Relaxed structures: CdSnGe2O7

A uniaxial stress strained CdSnGe2O7 along [100]. Positive strain is tensile. Indices refer to the conventional cell of the ordered crystal (C2). The atoms and the rest of the lattice relaxed, so that the only stress is the imposed one.

CdSnGe2O7 (C2), -2% uniaxial strain along [100], relaxed in r2SCAN (VASP):
{"group": "C2", "cell": {"a": 6.774, "b": 8.737, "c": 4.899, "beta": 102.02}, "sites": [["Cd", "2a", 0, 0.7131, 0], ["Ge", "4c", 0.2214, 0.998, 0.4136], ["O", "2b", 0, 0.9273, 0.5], ["O", "4c", 0.1041, 0.5064, 0.2689], ["O", "4c", 0.1942, 0.1703, 0.2308], ["O", "4c", 0.2337, 0.3433, 0.7976], ["Sn", "2a", 0, 0.3236, 0]]}

CdSnGe2O7 (C2), -2% uniaxial strain along [100], relaxed in PBEsol (VASP):
{"group": "C2", "cell": {"a": 6.736, "b": 8.763, "c": 4.91, "beta": 101.91}, "sites": [["Cd", "2a", 0, 0.7119, 0], ["Ge", "4c", 0.2237, 0.9988, 0.4127], ["O", "2b", 0, 0.93, 0.5], ["O", "4c", 0.1001, 0.5065, 0.2696], ["O", "4c", 0.1994, 0.171, 0.2292], ["O", "4c", 0.235, 0.3414, 0.796], ["Sn", "2a", 0, 0.3228, 0]]}

CdSnGe2O7 (C2), -1% uniaxial strain along [100], relaxed in r2SCAN (VASP):
{"group": "C2", "cell": {"a": 6.843, "b": 8.699, "c": 4.883, "beta": 102.04}, "sites": [["Cd", "2a", 0, 0.7147, 0], ["Ge", "4c", 0.2202, 0.9974, 0.4152], ["O", "2b", 0, 0.9259, 0.5], ["O", "4c", 0.1053, 0.5067, 0.2682], ["O", "4c", 0.1927, 0.1704, 0.2321], ["O", "4c", 0.2331, 0.3434, 0.798], ["Sn", "2a", 0, 0.3236, 0]]}

CdSnGe2O7 (C2), -1% uniaxial strain along [100], relaxed in PBEsol (VASP):
{"group": "C2", "cell": {"a": 6.805, "b": 8.725, "c": 4.894, "beta": 101.98}, "sites": [["Cd", "2a", 0, 0.7134, 0], ["Ge", "4c", 0.2222, 0.9982, 0.4141], ["O", "2b", 0, 0.9284, 0.5], ["O", "4c", 0.1017, 0.5068, 0.2689], ["O", "4c", 0.1979, 0.1712, 0.2304], ["O", "4c", 0.2344, 0.3415, 0.7965], ["Sn", "2a", 0, 0.3228, 0]]}

CdSnGe2O7 (C2), +1% uniaxial strain along [100], relaxed in r2SCAN (VASP):
{"group": "C2", "cell": {"a": 6.981, "b": 8.641, "c": 4.849, "beta": 102.16}, "sites": [["Cd", "2a", 0, 0.7172, 0], ["Ge", "4c", 0.2173, 0.996, 0.4175], ["O", "2b", 0, 0.9226, 0.5], ["O", "4c", 0.1075, 0.5073, 0.2674], ["O", "4c", 0.1884, 0.1708, 0.2359], ["O", "4c", 0.2329, 0.3441, 0.8005], ["Sn", "2a", 0, 0.3238, 0]]}

CdSnGe2O7 (C2), +1% uniaxial strain along [100], relaxed in PBEsol (VASP):
{"group": "C2", "cell": {"a": 6.942, "b": 8.658, "c": 4.861, "beta": 102.14}, "sites": [["Cd", "2a", 0, 0.7161, 0], ["Ge", "4c", 0.2191, 0.9968, 0.4165], ["O", "2b", 0, 0.9249, 0.5], ["O", "4c", 0.1043, 0.5075, 0.2678], ["O", "4c", 0.194, 0.1716, 0.2339], ["O", "4c", 0.2339, 0.342, 0.7987], ["Sn", "2a", 0, 0.323, 0]]}

CdSnGe2O7 (C2), +2% uniaxial strain along [100], relaxed in r2SCAN (VASP):
{"group": "C2", "cell": {"a": 7.051, "b": 8.614, "c": 4.832, "beta": 102.23}, "sites": [["Cd", "2a", 0, 0.7184, 0], ["Ge", "4c", 0.216, 0.9953, 0.4185], ["O", "2b", 0, 0.9209, 0.5], ["O", "4c", 0.1085, 0.5076, 0.2672], ["O", "4c", 0.1861, 0.171, 0.2379], ["O", "4c", 0.2329, 0.3444, 0.802], ["Sn", "2a", 0, 0.3239, 0]]}

CdSnGe2O7 (C2), +2% uniaxial strain along [100], relaxed in PBEsol (VASP):
{"group": "C2", "cell": {"a": 7.011, "b": 8.631, "c": 4.844, "beta": 102.23}, "sites": [["Cd", "2a", 0, 0.7172, 0], ["Ge", "4c", 0.2175, 0.9961, 0.4176], ["O", "2b", 0, 0.9229, 0.5], ["O", "4c", 0.1054, 0.5078, 0.2676], ["O", "4c", 0.1916, 0.1719, 0.2363], ["O", "4c", 0.2341, 0.3426, 0.8005], ["Sn", "2a", 0, 0.3231, 0]]}

CdSnGe2O7 (C2), +2% uniaxial strain along [100], other dimensions held, relaxed in r2SCAN (VASP):
{"group": "C2", "cell": {"a": 7.05, "b": 8.669, "c": 4.871, "beta": 102.34}, "sites": [["Cd", "2a", 0, 0.7164, 0], ["Ge", "4c", 0.2159, 0.9956, 0.4171], ["O", "2b", 0, 0.9228, 0.5], ["O", "4c", 0.1084, 0.5066, 0.2686], ["O", "4c", 0.1861, 0.1707, 0.237], ["O", "4c", 0.234, 0.3455, 0.8036], ["Sn", "2a", 0, 0.324, 0]]}

CdSnGe2O7 (C2), +2% uniaxial strain along [100], other dimensions held, relaxed in PBEsol (VASP):
{"group": "C2", "cell": {"a": 7.011, "b": 8.69, "c": 4.882, "beta": 102.29}, "sites": [["Cd", "2a", 0, 0.7152, 0], ["Ge", "4c", 0.2175, 0.9963, 0.4161], ["O", "2b", 0, 0.9248, 0.5], ["O", "4c", 0.1054, 0.5068, 0.2691], ["O", "4c", 0.1916, 0.1715, 0.2354], ["O", "4c", 0.2353, 0.3437, 0.8025], ["Sn", "2a", 0, 0.3233, 0]]}
